Relaxed structures: WMoSe4

One point defect at a time was put into strained WMoSe4: Mo-on-W antisite; Cu interstitial. The perfect cell has 24 atoms. Its lattice was held, and the atoms relaxed.

WMoSe4 (P-6m2), under +3% of biaxial strain in the (0001) plane, relaxed in PBE+D3(BJ) (VASP):
{"group": "P-6m2", "cell": {"a": 3.378, "c": 12.62}, "sites": [["Mo", "1c", "1/3", "2/3", 0], ["Se", "2h", "1/3", "2/3", 0.3692], ["Se", "2i", "2/3", "1/3", 0.1301], ["W", "1f", "2/3", "1/3", 0.5]]}

A neutral Mo-on-W antisite in WMoSe4 (P-6m2), under +3% of biaxial strain in the (0001) plane, 24-atom cell, relaxed in PBE+D3(BJ) (VASP):
{"group": "P-6m2", "cell": {"a": 6.756, "c": 12.62}, "sites": [["Mo", "1b", 0, 0, 0.5], ["Mo", "1c", "1/3", "2/3", 0], ["Mo", "3j", 0.3333, 0.1667, 0], ["Se", "2g", 0, 0, 0.1301], ["Se", "2h", "1/3", "2/3", 0.3695], ["Se", "6n", 0.3334, 0.1667, 0.3693], ["Se", "6n", 0.5, 0, 0.1301], ["W", "3k", 0.5006, 0.0012, 0.5]]}

A neutral Cu interstitial in WMoSe4 (P-6m2), under +3% of biaxial strain in the (0001) plane, 24-atom cell, spin-polarized, relaxed in PBE+D3(BJ) (VASP):
{"group": "P3m1", "cell": {"a": 6.756, "c": 12.62}, "sites": [["Cu", "1b", "1/3", "2/3", 0.797], ["Mo", "1b", "1/3", "2/3", 0.0101], ["Mo", "3d", 0.3158, 0.1579, 0.0129], ["Se", "1a", 0, 0, 0.148], ["Se", "1a", 0, 0, 0.8761], ["Se", "1b", "1/3", "2/3", 0.3688], ["Se", "1b", "1/3", "2/3", 0.6194], ["Se", "3d", 0.001, 0.5005, 0.1396], ["Se", "3d", 0.3317, 0.1658, 0.3666], ["Se", "3d", 0.3336, 0.1668, 0.6306], ["Se", "3d", 0.5102, 0.0205, 0.8832], ["W", "1a", 0, 0, 0.4993], ["W", "3d", 0.5039, 0.0079, 0.4975]]}
